Relaxed structures: Pb2Sn3HgTe6

In Pb2Sn3HgTe6, every Sn atom was replaced by Zn or Ge. Each began in the structure of Pb2Sn3HgTe6, and the atoms and the lattice relaxed within its symmetry.

Pb2Zn3HgTe6 (C2/m), unstable to distortion according to a learned potential, relaxed in PBEsol (VASP):
{"group": "C2/m", "cell": {"a": 18.406, "b": 4.228, "c": 8.527, "beta": 105.09}, "sites": [["Hg", "2a", 0, 0, 0], ["Pb", "4i", 0.1645, 0.5, 0.3296], ["Te", "4i", 0.0109, 0.5, 0.7386], ["Te", "4i", 0.1587, 0, 0.601], ["Te", "4i", 0.1737, 0, 0.0618], ["Zn", "2c", 0, 0, 0.5], ["Zn", "4i", 0.1687, 0.5, 0.8347]]}

Pb2Ge3HgTe6 (C2/m), relaxed in PBEsol (VASP):
{"group": "C2/m", "cell": {"a": 19.022, "b": 4.315, "c": 8.559, "beta": 103.77}, "sites": [["Ge", "2c", 0, 0, 0.5], ["Ge", "4i", 0.1696, 0.5, 0.8381], ["Hg", "2a", 0, 0, 0], ["Pb", "4i", 0.1653, 0.5, 0.3344], ["Te", "4i", 0.005, 0.5, 0.7474], ["Te", "4i", 0.1601, 0, 0.6001], ["Te", "4i", 0.1725, 0, 0.0699]]}

Pb2Ge3HgTe6 (C2/m), held on the lattice of Pb2Sn3HgTe6, relaxed in r2SCAN (VASP):
{"group": "C2/m", "cell": {"a": 19.854, "b": 4.518, "c": 8.927, "beta": 102.96}, "sites": [["Ge", "2c", 0, 0, 0.5], ["Ge", "4i", 0.1769, 0.5, 0.8556], ["Hg", "2a", 0, 0, 0], ["Pb", "4i", 0.1636, 0.5, 0.352], ["Te", "4i", 0.0004, 0.5, 0.7451], ["Te", "4i", 0.1579, 0, 0.598], ["Te", "4i", 0.1759, 0, 0.0716]]}

Pb2Ge3HgTe6 (C2/m), held on the lattice of Pb2Sn3HgTe6, relaxed in PBEsol (VASP):
{"group": "C2/m", "cell": {"a": 19.529, "b": 4.467, "c": 8.8, "beta": 102.94}, "sites": [["Ge", "2c", 0, 0, 0.5], ["Ge", "4i", 0.1723, 0.5, 0.8417], ["Hg", "2a", 0, 0, 0], ["Pb", "4i", 0.1649, 0.5, 0.3381], ["Te", "4i", 0.003, 0.5, 0.7461], ["Te", "4i", 0.1593, 0, 0.6012], ["Te", "4i", 0.1746, 0, 0.0726]]}
